Relaxed structures: Cs2TlCl5

Films of Cs2TlCl5 with (100) faces were cut to different thicknesses. Each has the bulk's composition, and bare surfaces. Indices refer to the conventional cell of the ordered crystal (I4mm). The in-plane lattice was held at the bulk's, and all atoms relaxed.

The (100) surface of Cs2TlCl5 (I4mm), 7.7 Å film, relaxed in HSE06:
16
Lattice="7.9287 0 0 0 9.88 0 0 0 20.3821" pbc="T T F"
Cl 2.107 7.706 6.636
Cl 5.822 7.706 6.636
Cl 3.964 4.552 8.093
Tl 3.964 7.027 8.155
Cs 0 5.099 8.268
Cs 0 9.643 8.654
Cl 2.248 7.355 10.107
Cl 5.681 7.355 10.107
Cl 1.717 2.415 10.275
Cl 6.212 2.415 10.275
Cs 3.964 4.703 11.728
Cs 3.964 0.159 12.114
Tl 0 2.087 12.227
Cl 0 9.492 12.289
Cl 1.858 2.766 13.746
Cl 6.071 2.766 13.746

The (100) surface of Cs2TlCl5 (I4mm), 7.7 Å film, relaxed in PBEsol:
16
Lattice="7.7049 0 0 0 9.6347 0 0 0 20.3821" pbc="T T F"
Cl 1.986 7.491 6.654
Cl 5.718 7.491 6.654
Cl 3.852 4.369 8.169
Tl 3.852 6.851 8.187
Cs 0 4.986 8.32
Cs 0 9.444 8.663
Cl 2.141 7.205 10.134
Cl 5.564 7.205 10.134
Cl 1.711 2.388 10.248
Cl 5.993 2.388 10.248
Cs 3.852 4.626 11.719
Cs 3.852 0.169 12.062
Tl 0 2.033 12.196
Cl 0 9.186 12.213
Cl 1.866 2.674 13.728
Cl 5.839 2.674 13.728

The (100) surface of Cs2TlCl5 (I4mm), 7.7 Å film, relaxed in r2SCAN:
16
Lattice="7.7931 0 0 0 9.8051 0 0 0 20.3821" pbc="T T F"
Cl 2.032 7.616 6.61
Cl 5.761 7.616 6.61
Cl 3.897 4.487 8.138
Tl 3.897 6.979 8.161
Cs 0 5.051 8.272
Cs 0 9.615 8.622
Cl 2.17 7.325 10.112
Cl 5.623 7.325 10.112
Cl 1.727 2.423 10.27
Cl 6.066 2.423 10.27
Cs 3.897 4.713 11.76
Cs 3.897 0.149 12.11
Tl 0 2.076 12.221
Cl 0 9.39 12.244
Cl 1.864 2.713 13.772
Cl 5.929 2.713 13.772

The (100) surface of Cs2TlCl5 (I4mm), 11.6 Å film, relaxed in HSE06:
24
Lattice="7.9287 0 0 0 9.88 0 0 0 24.2346" pbc="T T F"
Cl 2.112 7.738 6.539
Cl 5.817 7.738 6.539
Cl 3.964 4.529 7.936
Tl 3.964 6.992 8.047
Cs 0 5.158 8.162
Cs 0 9.672 8.547
Cl 2.239 7.322 9.984
Cl 5.69 7.322 9.984
Cl 1.754 2.593 10.336
Cl 6.174 2.593 10.336
Tl 0 2.132 12.117
Cs 3.964 4.904 12.117
Cl 0 9.531 12.117
Cs 3.964 9.691 12.117
Cl 1.754 2.593 13.898
Cl 6.174 2.593 13.898
Cl 2.239 7.322 14.25
Cl 5.69 7.322 14.25
Cs 0 9.672 15.687
Cs 0 5.158 16.072
Tl 3.964 6.992 16.188
Cl 3.964 4.529 16.299
Cl 2.112 7.738 17.695
Cl 5.817 7.738 17.695

The (100) surface of Cs2TlCl5 (I4mm), 11.6 Å film, relaxed in PBEsol:
24
Lattice="7.7049 0 0 0 9.6347 0 0 0 24.2346" pbc="T T F"
Cl 1.993 7.521 6.627
Cl 5.712 7.521 6.627
Cl 3.852 4.344 8.094
Tl 3.852 6.818 8.153
Cs 0 5.028 8.268
Cs 0 9.468 8.627
Cl 2.131 7.171 10.084
Cl 5.574 7.171 10.084
Cl 1.757 2.536 10.334
Cl 5.948 2.536 10.334
Tl 0 2.078 12.117
Cs 3.852 4.807 12.117
Cl 0 9.226 12.117
Cs 3.852 9.516 12.117
Cl 1.757 2.536 13.901
Cl 5.948 2.536 13.901
Cl 2.131 7.171 14.15
Cl 5.574 7.171 14.15
Cs 0 9.468 15.608
Cs 0 5.028 15.966
Cl 3.852 4.344 16.14
Tl 3.852 6.818 16.081
Cl 1.993 7.521 17.607
Cl 5.712 7.521 17.607

The (100) surface of Cs2TlCl5 (I4mm), 11.6 Å film, relaxed in r2SCAN:
24
Lattice="7.7931 0 0 0 9.8051 0 0 0 24.2346" pbc="T T F"
Cl 2.039 7.64 6.56
Cl 5.754 7.64 6.56
Cl 3.897 4.464 8.055
Tl 3.897 6.947 8.109
Cs 0 5.096 8.201
Cs 0 9.638 8.56
Cl 2.16 7.295 10.042
Cl 5.633 7.295 10.042
Cl 1.768 2.568 10.328
Cl 6.025 2.568 10.328
Tl 0 2.115 12.117
Cs 3.897 4.895 12.117
Cl 0 9.427 12.117
Cs 3.897 9.692 12.117
Cl 1.768 2.568 13.906
Cl 6.025 2.568 13.906
Cl 2.16 7.295 14.192
Cl 5.633 7.295 14.192
Cs 0 9.638 15.674
Cs 0 5.096 16.034
Tl 3.897 6.947 16.125
Cl 3.897 4.464 16.179
Cl 2.039 7.64 17.675
Cl 5.754 7.64 17.675

The (100) surface of Cs2TlCl5 (I4mm), 15.4 Å film, relaxed in HSE06:
32
Lattice="7.9287 0 0 0 9.88 0 0 0 28.0871" pbc="T T F"
Cl 2.112 7.723 6.501
Cl 5.816 7.723 6.501
Cl 3.964 4.531 7.927
Tl 3.964 6.994 8.016
Cs 0 5.149 8.117
Cs 0 9.663 8.498
Cl 2.24 7.329 9.954
Cl 5.689 7.329 9.954
Cl 1.752 2.562 10.23
Cl 6.176 2.562 10.23
Tl 0 2.099 12.026
Cs 3.964 4.908 12.007
Cl 0 9.512 12.073
Cs 3.964 9.797 12.052
Cl 1.767 2.622 13.767
Cl 6.162 2.622 13.767
Cl 2.197 7.562 14.32
Cl 5.732 7.562 14.32
Cl 3.964 4.572 16.014
Cs 0 4.857 16.035
Tl 3.964 7.039 16.061
Cs 0 9.848 16.08
Cl 2.212 7.502 17.857
Cl 5.717 7.502 17.857
Cl 1.724 2.389 18.133
Cl 6.204 2.389 18.133
Cs 3.964 4.723 19.589
Cs 3.964 0.209 19.97
Tl 0 2.054 20.071
Cl 0 9.471 20.161
Cl 1.852 2.783 21.586
Cl 6.077 2.783 21.586

The (100) surface of Cs2TlCl5 (I4mm), 15.4 Å film, relaxed in PBEsol:
32
Lattice="7.7049 0 0 0 9.6347 0 0 0 28.0871" pbc="T T F"
Cl 1.993 7.516 6.634
Cl 5.712 7.516 6.634
Cl 3.852 4.348 8.114
Tl 3.852 6.821 8.161
Cs 0 5.023 8.272
Cs 0 9.463 8.63
Cl 2.133 7.175 10.095
Cl 5.572 7.175 10.095
Cl 1.755 2.521 10.303
Cl 5.95 2.521 10.303
Tl 0 2.045 12.095
Cs 3.852 4.817 12.086
Cl 0 9.204 12.125
Cs 3.852 9.592 12.099
Cl 1.77 2.538 13.847
Cl 5.935 2.538 13.847
Cl 2.083 7.355 14.24
Cl 5.622 7.355 14.24
Cs 0 -0.001 16.001
Cl 3.852 4.387 15.962
Cs 0 4.774 15.988
Tl 3.852 6.862 15.992
Cl 2.097 7.339 17.784
Cl 5.607 7.339 17.784
Cl 1.72 2.358 17.992
Cl 5.985 2.358 17.992
Cs 3.852 4.645 19.457
Cs 3.852 0.206 19.815
Tl 0 2.004 19.926
Cl 0 9.165 19.973
Cl 1.859 2.699 21.453
Cl 5.845 2.699 21.453

The (100) surface of Cs2TlCl5 (I4mm), 15.4 Å film, relaxed in r2SCAN:
32
Lattice="7.7931 0 0 0 9.8051 0 0 0 28.0871" pbc="T T F"
Cl 2.04 7.639 6.548
Cl 5.753 7.639 6.548
Cl 3.897 4.467 8.047
Tl 3.897 6.95 8.098
Cs 0 5.091 8.183
Cs 0 9.633 8.546
Cl 2.162 7.297 10.034
Cl 5.631 7.297 10.034
Cl 1.765 2.558 10.28
Cl 6.028 2.558 10.28
Tl 0 2.085 12.079
Cs 3.897 4.902 12.074
Cl 0 9.409 12.106
Cs 3.897 9.762 12.074
Cl 1.779 2.564 13.84
Cl 6.014 2.564 13.84
Cl 2.118 7.467 14.247
Cl 5.676 7.467 14.247
Cs 0 0 16.013
Cl 3.897 4.506 15.982
Cs 0 4.86 16.013
Tl 3.897 6.988 16.008
Cl 2.132 7.461 17.807
Cl 5.661 7.461 17.807
Cl 1.735 2.394 18.053
Cl 6.058 2.394 18.053
Cs 3.897 4.731 19.541
Cs 3.897 0.189 19.904
Tl 0 2.048 19.989
Cl 0 9.37 20.04
Cl 1.857 2.737 21.539
Cl 5.936 2.737 21.539

The (100) surface of Cs2TlCl5 (I4mm), 19.3 Å film, relaxed in HSE06:
40
Lattice="7.9287 0 0 0 9.88 0 0 0 31.9395" pbc="T T F"
Cl 2.112 7.719 6.478
Cl 5.816 7.719 6.478
Cl 3.964 4.53 7.911
Tl 3.964 6.992 7.993
Cs 0 5.15 8.103
Cs 0 9.662 8.474
Cl 2.24 7.331 9.929
Cl 5.689 7.331 9.929
Cl 1.753 2.568 10.216
Cl 6.176 2.568 10.216
Tl 0 2.1 12.007
Cs 3.964 4.91 11.994
Cl 0 9.514 12.047
Cs 3.964 9.794 12.005
Cl 1.764 2.606 13.758
Cl 6.165 2.606 13.758
Cl 2.199 7.528 14.214
Cl 5.73 7.528 14.214
Cl 3.964 4.551 15.97
Cs 0 4.955 15.97
Tl 3.964 7.006 15.97
Cs 0 9.873 15.97
Cl 2.199 7.528 17.726
Cl 5.73 7.528 17.726
Cl 1.764 2.606 18.181
Cl 6.165 2.606 18.181
Tl 0 2.1 19.932
Cs 3.964 4.91 19.946
Cl 0 9.514 19.893
Cs 3.964 9.794 19.935
Cl 1.753 2.568 21.724
Cl 6.176 2.568 21.724
Cl 2.24 7.331 22.011
Cl 5.689 7.331 22.011
Cs 0 9.662 23.466
Cs 0 5.15 23.836
Tl 3.964 6.992 23.946
Cl 3.964 4.53 24.028
Cl 2.112 7.719 25.462
Cl 5.816 7.719 25.462

The (100) surface of Cs2TlCl5 (I4mm), 19.3 Å film, relaxed in PBEsol:
40
Lattice="7.7049 0 0 0 9.6347 0 0 0 31.9395" pbc="T T F"
Cl 1.992 7.509 6.633
Cl 5.713 7.509 6.633
Cl 3.852 4.345 8.121
Tl 3.852 6.818 8.161
Cs 0 5.022 8.278
Cs 0 9.46 8.63
Cl 2.133 7.176 10.094
Cl 5.572 7.176 10.094
Cl 1.755 2.523 10.31
Cl 5.95 2.523 10.31
Tl 0 2.047 12.1
Cs 3.852 4.818 12.092
Cl 0 9.207 12.127
Cs 3.852 9.589 12.094
Cl 1.766 2.536 13.859
Cl 5.938 2.536 13.859
Cl 2.085 7.344 14.209
Cl 5.62 7.344 14.209
Cs 0 0.022 15.97
Cl 3.852 4.367 15.97
Cs 0 4.846 15.97
Tl 3.852 6.832 15.97
Cl 2.085 7.344 17.731
Cl 5.62 7.344 17.731
Cl 1.766 2.536 18.081
Cl 5.938 2.536 18.081
Tl 0 2.047 19.839
Cs 3.852 4.818 19.847
Cl 0 9.207 19.812
Cs 3.852 9.589 19.846
Cl 1.755 2.523 21.63
Cl 5.95 2.523 21.63
Cl 2.133 7.176 21.846
Cl 5.572 7.176 21.846
Cs 0 9.46 23.309
Cs 0 5.022 23.661
Cl 3.852 4.345 23.818
Tl 3.852 6.818 23.778
Cl 1.992 7.509 25.307
Cl 5.713 7.509 25.307

The (100) surface of Cs2TlCl5 (I4mm), 19.3 Å film, relaxed in r2SCAN:
40
Lattice="7.7931 0 0 0 9.8051 0 0 0 31.9395" pbc="T T F"
Cl 2.04 7.639 6.527
Cl 5.754 7.639 6.527
Cl 3.897 4.467 8.029
Tl 3.897 6.95 8.076
Cs 0 5.093 8.164
Cs 0 9.634 8.527
Cl 2.162 7.297 10.012
Cl 5.632 7.297 10.012
Cl 1.765 2.562 10.267
Cl 6.028 2.562 10.267
Cs 3.897 9.758 12.048
Tl 0 2.087 12.064
Cs 3.897 4.903 12.059
Cl 0 9.411 12.086
Cl 1.777 2.56 13.831
Cl 6.016 2.56 13.831
Cl 2.121 7.457 14.199
Cl 5.673 7.457 14.199
Cs 0 0.014 15.97
Cl 3.897 4.485 15.97
Cs 0 4.924 15.97
Tl 3.897 6.957 15.97
Cl 2.121 7.457 17.74
Cl 5.673 7.457 17.74
Cl 1.777 2.56 18.109
Cl 6.016 2.56 18.109
Tl 0 2.087 19.876
Cs 3.897 4.903 19.88
Cl 0 9.411 19.854
Cs 3.897 9.758 19.891
Cl 1.765 2.562 21.672
Cl 6.028 2.562 21.672
Cl 2.162 7.297 21.928
Cl 5.632 7.297 21.928
Cs 0 9.634 23.413
Cs 0 5.093 23.775
Cl 3.897 4.467 23.911
Tl 3.897 6.95 23.863
Cl 2.04 7.639 25.413
Cl 5.754 7.639 25.413
